Computed properties of SrAgO2 (Cmmm)

The starting structure is a calculated one from the Alexandria database (agm002170483).

r2SCAN: meta-GGA DFT (VASP), gave the structure
HSE06: hybrid DFT (VASP), at the r2SCAN geometry
MACE-MPA-0: machine-learned potential, relaxed for itself
HLE17: meta-GGA DFT (VASP), at the r2SCAN geometry

Computing times, on virtual CPUs of a shared AMD EPYC server
Method | k-points | One run
r2SCAN (VASP) | 6×6×11 | not given
r2SCAN (GPAW) | 6×6×11 | 4.7 min on 8 CPUs
HLE17 (VASP) | 6×6×11 | not given
revTPSS (VASP) | 6×6×11 | not given
HSE06 (VASP) | 6×6×10 | not given
MACE-MPA-0 | n/a | under 1 s on 1 CPU
One run is the wall time to compute the 8-atom cell from scratch, at fixed geometry with those k-points, plus any analysis of its bands, orbitals and charges, which differs between methods. HSE06 (VASP) takes its exact exchange from every second k-point along each axis.

HSE06 tends to make a metal's bands too wide and its moments too large, so a GGA is often nearer to measurement. HLE17 is the meta-GGA TPSS with its exchange raised by a quarter and its correlation halved, for band gaps. The density of states is a broadened average over interpolated bands, and can be 20% or more from the value at the Fermi level itself.

The crystal is orthorhombic, Cmmm (No. 65), with a = 7.225 Å, b = 9.988 Å, c = 3.392 Å. Its sites are O 4h (0.180, 0, 1/2), 4i (0, 0.291, 0); Sr 4f (1/4, 1/4, 1/2); Ag 2a (0, 0, 0), 2b (0, 1/2, 0).

Property | Method and value
Formation energy (eV/atom) | r2SCAN gives −1.634, MACE-MPA-0 gives −1.575
Volume per atom (Å³) | r2SCAN gives 15.30, MACE-MPA-0 gives 15.98
Bulk modulus (GPa) | MACE-MPA-0 gives 79
Density of states at E_F (states/eV per atom) | r2SCAN gives 0.18, HSE06 gives 0.07, HLE17 gives 0.27

It has no band gap in r2SCAN, and the states at the Fermi level are mainly O p and Ag d. It has none in HSE06 either.

At 0 K, MACE-MPA-0 finds it unstable, with imaginary vibration in a supercell of 16 atoms (down to 99i cm⁻¹).